Crystal record: Y4Al2SnPbSi4 (P-1)

Y4Al2SnPbSi4 was derived from Y2AlSnSi2 (C2/m; itself made from YAlGe by substitution) by replacing 50% of the Sn by Pb in an ordered pattern.

Method
Structure relaxed by PBEsol in the program VASP. Also run on that structure: r2SCAN (VASP). Relaxed separately: the machine-learned potential MACE-MPA-0.

Computing times, on virtual CPUs of a shared server
Method | k-points | One run
PBEsol (VASP) | 6×5×5 | 2.6 min on 8 CPUs
r2SCAN (VASP) | 6×5×5 | 3.8 min on 16 CPUs
MACE-MPA-0 | n/a | under 1 s on 1 CPU
One run is the wall time to compute the 12-atom cell from scratch, at fixed geometry with those k-points, plus any analysis of its bands, orbitals and charges, which differs between methods.

The density of states is a broadened average over interpolated bands, and can be 20% or more from the value at the Fermi level itself.

Structure
The crystal is triclinic (P-1). Its primitive cell in POSCAR format:
Y4Al2SnPbSi4
1.0
5.0601 -2.0811 0.1434
0.1623 4.1712 5.9686
0.1598 -4.16 5.961
Al Si Y Pb Sn
2 4 4 1 1
Direct
0.9953 0.9979 0.9984
0.0047 0.5021 0.5016
0.2098 0.6949 0.0841
0.2141 0.1887 0.5882
0.7859 0.3113 0.9118
0.7902 0.8051 0.4159
0.389 0.4746 0.7755
0.3912 0.9701 0.2788
0.6088 0.5299 0.2212
0.611 0.0254 0.7245
0 0.25 0.25
0 0.75 0.75

Properties
Property | Method and value
Formation energy (eV/atom) | PBEsol gives −0.548, MACE-MPA-0 gives −0.496
Volume per atom (Å³) | PBEsol gives 20.94, MACE-MPA-0 gives 21.67
Bulk modulus (GPa) | MACE-MPA-0 gives 70
Density of states within 0.4 eV of E_F (states/eV per atom) | PBEsol gives 0.42, r2SCAN gives 0.37

It has no band gap in PBEsol.

Stability
At 0 K, MACE-MPA-0 finds no imaginary vibration in a supercell of 24 atoms.